Relaxed structures: RuSi

One point defect at a time was put into RuSi: Ru vacancy; H interstitial. The perfect cell has 32 atoms. Its lattice was held, and the atoms relaxed.

A neutral H interstitial in RuSi (P213), 32-atom cell, relaxed in PBEsol (Quantum ESPRESSO):
{"group": "R3", "cell": {"a": 13.26, "c": 8.12}, "sites": [["H", "3a", 0, 0, 0.5288], ["Ru", "3a", 0, 0, 0.1333], ["Ru", "9b", 0.0435, 0.7057, 0.9554], ["Ru", "9b", 0.0445, 0.2061, 0.9565], ["Ru", "9b", 0.1265, 0.0026, 0.6225], ["Ru", "9b", 0.1624, 0.456, 0.9562], ["Ru", "9b", 0.1671, 0.3353, 0.4641], ["Si", "3a", 0, 0, 0.8421], ["Si", "9b", 0.0231, 0.3869, 0.3884], ["Si", "9b", 0.0265, 0.8828, 0.3783], ["Si", "9b", 0.03, 0.8086, 0.7209], ["Si", "9b", 0.167, 0.8328, 0.171], ["Si", "9b", 0.1912, 0.7208, 0.7196]]}
